Relaxed structures: TaMo

The amount of Mn in TaMo was varied, by putting it in place of one Mo atom in cells of 32, 16 and 8 atoms. In each cell the atoms and the lattice relaxed.

Mn substituting for Mo in TaMo (Cmmm), 6.25% Mn, relaxed in PBE (Quantum ESPRESSO):
{"group": "Immm", "cell": {"a": 8.919, "b": 9.316, "c": 12.877}, "sites": [["Mn", "2d", 0, 0.5, 0], ["Mo", "2a", 0, 0, 0], ["Mo", "2b", 0, 0.5, 0.5], ["Mo", "2c", 0, 0, 0.5], ["Mo", "4i", 0, 0, 0.2511], ["Mo", "4j", 0, 0.5, 0.2486], ["Mo", "8l", 0, 0.2493, 0.3748], ["Mo", "8l", 0, 0.2517, 0.1243], ["Ta", "8k", 0.25, 0.25, 0.25], ["Ta", "8m", 0.2462, 0.5, 0.1231], ["Ta", "8m", 0.2491, 0, 0.1256], ["Ta", "8n", 0.249, 0.2503, 0]]}

Mn substituting for Mo in TaMo (Cmmm), 12.5% Mn, relaxed in PBE (Quantum ESPRESSO):
{"group": "Immm", "cell": {"a": 6.441, "b": 8.882, "c": 9.278}, "sites": [["Mn", "2d", 0, 0.5, 0], ["Mo", "2a", 0, 0, 0], ["Mo", "2b", 0, 0.5, 0.5], ["Mo", "2c", 0, 0, 0.5], ["Mo", "8m", 0.2491, 0.5, 0.249], ["Ta", "8l", 0, 0.2503, 0.2497], ["Ta", "8n", 0.2475, 0.2529, 0]]}

Mn substituting for Mo in TaMo (Cmmm), 25% Mn, relaxed in PBE (Quantum ESPRESSO):
8
Lattice="-3.1996 0 -4.4164 3.1996 0 -4.4164 -3.1996 -4.6228 0" pbc="T T T"
Ta -1.6 -2.311 -4.416
Ta 0 0 -4.416
Mo -3.2 -2.311 -2.208
Mo 0 -2.311 -2.208
Mn -1.6 0 -2.208
Mo 1.6 0 -2.208
Ta -1.6 -2.311 0
Ta 0 0 0
